Relaxed structures: Pb4SSe3

In Pb4SSe3, a fraction x of the S atoms was replaced by Te. Every composition used one cell of 16 atoms with 2 of these sites, and the atoms and the lattice relaxed.

Pb4SSe3 (C2/m), relaxed in r2SCAN (VASP):
{"group": "C2/m", "cell": {"a": 7.502, "b": 4.333, "c": 14.371, "beta": 100.01}, "sites": [["Pb", "4i", 0.1242, 0.5, 0.8727], ["Pb", "4i", 0.1273, 0, 0.3819], ["S", "2d", 0, 0.5, 0.5], ["Se", "2a", 0, 0, 0], ["Se", "4i", 0.2485, 0, 0.7456]]}

Pb4SSe3 (started in C2/m), relaxed in PBE (SIESTA):
{"group": "R-3m", "cell": {"a": 4.384, "c": 43.005}, "sites": [["Pb", "6c", 0, 0, 0.1274], ["Pb", "6c", 0, 0, 0.3758], ["S", "3b", 0, 0, 0.5], ["Se", "3a", 0, 0, 0], ["Se", "6c", 0, 0, 0.2485]]}

Pb8TeSSe6 (P2/m), relaxed in PBEsol (Quantum ESPRESSO) (doubtful: it relaxed to a cell whose proportions differ from the given one's by over 8%):
{"group": "P2/m", "cell": {"a": 7.484, "b": 4.325, "c": 14.349, "beta": 99.96}, "sites": [["Pb", "2m", 0.1379, 0, 0.3692], ["Pb", "2m", 0.3773, 0, 0.123], ["Pb", "2n", 0.1279, 0.5, 0.8745], ["Pb", "2n", 0.3891, 0.5, 0.6237], ["S", "1g", 0.5, 0, 0.5], ["Se", "1a", 0, 0, 0], ["Se", "1e", 0.5, 0.5, 0], ["Se", "2m", 0.2494, 0, 0.7463], ["Se", "2n", 0.2481, 0.5, 0.2433], ["Te", "1f", 0, 0.5, 0.5]]}

Pb8TeSSe6 (P2/m), relaxed in PBE (SIESTA):
{"group": "P2/m", "cell": {"a": 7.684, "b": 4.437, "c": 14.716, "beta": 100.02}, "sites": [["Pb", "2m", 0.1377, 0, 0.3697], ["Pb", "2m", 0.3774, 0, 0.1231], ["Pb", "2n", 0.1278, 0.5, 0.8743], ["Pb", "2n", 0.3885, 0.5, 0.6234], ["S", "1g", 0.5, 0, 0.5], ["Se", "1a", 0, 0, 0], ["Se", "1e", 0.5, 0.5, 0], ["Se", "2m", 0.2496, 0, 0.7465], ["Se", "2n", 0.2486, 0.5, 0.2439], ["Te", "1f", 0, 0.5, 0.5]]}

Pb4TeSe3 (C2/m), relaxed in r2SCAN (VASP):
{"group": "C2/m", "cell": {"a": 7.676, "b": 4.432, "c": 14.691, "beta": 100.03}, "sites": [["Pb", "4i", 0.121, 0, 0.3631], ["Pb", "4i", 0.1264, 0.5, 0.8788], ["Se", "2a", 0, 0, 0], ["Se", "4i", 0.2476, 0.5, 0.2426], ["Te", "2d", 0, 0.5, 0.5]]}

Pb4TeSe3 (C2/m), relaxed in PBEsol (Quantum ESPRESSO) (doubtful: it relaxed to a cell whose proportions differ from the given one's by over 8%):
{"group": "C2/m", "cell": {"a": 7.571, "b": 4.371, "c": 14.49, "beta": 100.04}, "sites": [["Pb", "4i", 0.1209, 0, 0.3629], ["Pb", "4i", 0.1264, 0.5, 0.8788], ["Se", "2a", 0, 0, 0], ["Se", "4i", 0.2476, 0.5, 0.2427], ["Te", "2d", 0, 0.5, 0.5]]}

Pb4TeSe3 (C2/m), relaxed in PBE (SIESTA):
{"group": "C2/m", "cell": {"a": 7.767, "b": 4.485, "c": 14.866, "beta": 100.04}, "sites": [["Pb", "4i", 0.1212, 0, 0.3637], ["Pb", "4i", 0.1263, 0.5, 0.8785], ["Se", "2a", 0, 0, 0], ["Se", "4i", 0.2478, 0.5, 0.2432], ["Te", "2d", 0, 0.5, 0.5]]}
